Monoclinic Sn3GeS2Se6 from first principles

This crystal was derived from Sn2SSe3 (Pmn21) by replacing 25% of the Sn by Ge in an ordered pattern.

How was it computed?
Structure relaxed by r2SCAN+D3(BJ) in our DFT code. Also run on that structure: the hybrid HSE06+D3(BJ) (our DFT code). Relaxed separately: rVV10 (our DFT code).

Computing times, on virtual CPUs of a shared AMD EPYC server
Method | k-points | One run
r2SCAN+D3(BJ) (our DFT code) | 8×5×3 | 3.8 min on 1 CPU
r2SCAN+D3(BJ) (GPAW) | 8×5×3 | not given
rVV10 (our DFT code) | 8×5×3 | 2.8 min on 1 CPU
HSE06+D3(BJ) (our DFT code) | 4×3×2 | 1.7 min on 2 CPUs
One run is the wall time to compute the 12-atom cell from scratch, at fixed geometry with those k-points, plus any analysis of its bands, orbitals and charges, which differs between methods.

The formation energy's elemental references include the S8 molecule.

Where are the atoms?
data_Sn3GeS2Se6
_symmetry_space_group_name_H-M 'Pm'
_symmetry_Int_Tables_number 6
_cell_length_a 6.455
_cell_length_b 3.729
_cell_length_c 12.28
_cell_angle_alpha 90
_cell_angle_beta 90.04
_cell_angle_gamma 90
loop_
_atom_site_label
_atom_site_fract_x
_atom_site_fract_y
_atom_site_fract_z
S1 0.7666 0 0.8875
S2 0.2494 0.5 0.3819
Se1 0.0814 0 0.6296
Se2 0.9306 0.5 0.1235
Se3 0.4031 0 0.1252
Se4 0.5842 0.5 0.6297
Se5 0.7483 0 0.3679
Se6 0.237 0.5 0.8773
Ge1 0.081 0 0.0008
Sn1 0.9179 0.5 0.4988
Sn2 0.4141 0 0.5
Sn3 0.5863 0.5 0.0004

What is known of its stability?
Its r2SCAN+D3(BJ) energy of mixing from Sn2SSe3 and Ge2SSe3 in the Pmn21 structure is +11 meV/atom.

What does the calculation predict?
Method | Band gap (eV) | Formation energy (eV/atom) | Volume per atom (Å³) | Harmonic-mean electron mass (m_e)
r2SCAN+D3(BJ) | 0.49 | −0.397 | 24.63 | 0.330
HSE06+D3(BJ) | 0.86 | n/a | n/a | n/a
rVV10 | 0.00 | −0.280 | 25.29 | n/a

In r2SCAN+D3(BJ) the gap is indirect; the valence edge is mainly Se p; the conduction edge is mainly Se p and Ge s.